Ca6CP2Te (P4/mmm)

This crystal was built from Sr6CN2Se (P4/mmm; itself made from Sr3NSb by substitution) by replacing Se by Te, then replacing Sr by Ca, then replacing N by P.

How was it computed?
PBEsol: plane-wave DFT (VASP), gave the structure
HSE06@PBE: hybrid DFT (GPAW), at the PBEsol geometry
MACE-MPA-0: machine-learned potential, relaxed for itself

Computing times, on virtual CPUs of a shared server
Method | k-points | One run
PBEsol (VASP) | 6×6×3 | not given
MS2 (VASP) | 6×6×3 | not given
HSE06@PBE (GPAW) | 3×3×2 | 7.9 min on 4 CPUs
MACE-MPA-0 | n/a | under 1 s on 1 CPU
One run is the wall time to compute the 10-atom cell from scratch, at fixed geometry with those k-points, plus any analysis of its bands, orbitals and charges, which differs between methods.

A machine-learned potential finds that this structure, once disturbed, distorts and gains at least 349 meV per atom. Spin-orbit coupling is left out of the properties listed below, though the crystal holds Te. The formation energy's elemental references include diamond-cubic C and orthorhombic P.

Where are the atoms?
The crystal is tetragonal (P4/mmm). Its primitive cell in JSON:
{"lattice_angstrom": [[5.2027, 0.0, 0.0], [0.0, 5.2027, 0.0], [0.0, 0.0, 10.709]], "species": ["C", "P", "P", "Te", "Ca", "Ca", "Ca", "Ca", "Ca", "Ca"], "fractional": [[0.0, 0.0, 0.0], [0.5, 0.5, 0.2512], [0.5, 0.5, 0.7488], [0.0, 0.0, 0.5], [0.5, 0.5, 0.0], [0.5, 0.0, 0.1991], [0.0, 0.5, 0.1991], [0.5, 0.5, 0.5], [0.5, 0.0, 0.8009], [0.0, 0.5, 0.8009]]}

What does the calculation predict?
Property | Method and value
Band gap (eV) | PBEsol gives 0.15, HSE06@PBE gives 0.57
Formation energy (eV/atom) | PBEsol gives −0.361, MACE-MPA-0 gives −0.383
Volume per atom (Å³) | PBEsol gives 28.99, MACE-MPA-0 gives 30.11

The PBEsol gap is so narrow that the bands may be crossed or inverted.

What is known of its stability?
At 0 K, MACE-MPA-0 finds it unstable, with imaginary vibration at the zone centre (down to 188i cm⁻¹).